Relaxed structures: Ga3As2Sb

Films of Ga3As2Sb with (11-20) faces were cut to different thicknesses. Each has the bulk's composition, and bare surfaces. Indices refer to the conventional cell of the ordered crystal (P3m1). On the cubic axes of the simpler crystal in which As and Sb aren't told apart, (11-20) is of the type {110}. The in-plane lattice was held at the bulk's, and all atoms relaxed.

The (11-20) surface of Ga3As2Sb (P3m1), 4.1 Å film, relaxed in PBEsol (GPAW):
12
Lattice="10.1122 0 0 0 7.1484 0 0 0 15.065" pbc="T T F"
Sb 7.708 3.76 6.063
As 1.011 1.344 6.333
As 4.314 6.172 6.316
Ga 10.053 3.368 7.221
Ga 3.237 1.001 7.293
Ga 6.543 5.8 7.259
Ga 6.543 2.226 7.806
Ga 3.237 4.575 7.772
Ga 10.053 6.942 7.844
As 4.314 2.598 8.749
As 1.011 4.918 8.732
Sb 7.708 0.185 9.002

The (11-20) surface of Ga3As2Sb (P3m1), 6.2 Å film, relaxed in PBEsol (GPAW):
18
Lattice="10.1122 0 0 0 7.1484 0 0 0 17.1301" pbc="T T F"
Sb 7.565 3.498 6.106
As 0.907 1.191 6.331
As 4.115 5.942 6.334
Ga 6.504 5.779 6.834
Ga 10.076 3.383 6.927
Ga 3.258 1.005 6.967
Ga 0.286 0.223 8.565
Sb 7.722 0.191 8.565
As 4.316 2.58 8.565
Ga 6.82 2.687 8.565
As 0.989 4.939 8.565
Ga 3.497 4.972 8.565
Ga 3.258 1.005 10.163
Ga 10.076 3.383 10.203
Ga 6.504 5.779 10.296
As 0.907 1.191 10.799
As 4.115 5.942 10.796
Sb 7.565 3.498 11.024

The (11-20) surface of Ga3As2Sb (P3m1), 8.3 Å film, relaxed in PBEsol (GPAW):
24
Lattice="10.1122 0 0 0 7.1484 0 0 0 19.1951" pbc="T T F"
Sb 7.599 3.524 6.002
As 4.113 5.948 6.333
As 0.884 1.181 6.359
Ga 6.48 5.709 6.91
Ga 10.038 3.343 7.04
Ga 3.201 0.954 7.095
Ga 6.738 2.562 8.334
Ga 0.192 0.115 8.49
Ga 3.467 4.886 8.48
Sb 7.655 0.118 8.635
As 4.271 2.517 8.635
As 0.98 4.885 8.636
As 0.98 1.311 10.559
Sb 7.655 3.692 10.56
As 4.271 6.092 10.56
Ga 3.467 1.312 10.715
Ga 0.192 3.689 10.705
Ga 6.738 6.136 10.862
Ga 3.201 4.528 12.1
Ga 10.038 6.917 12.155
Ga 6.48 2.135 12.285
As 0.884 4.755 12.836
As 4.113 2.374 12.862
Sb 7.599 7.098 13.193
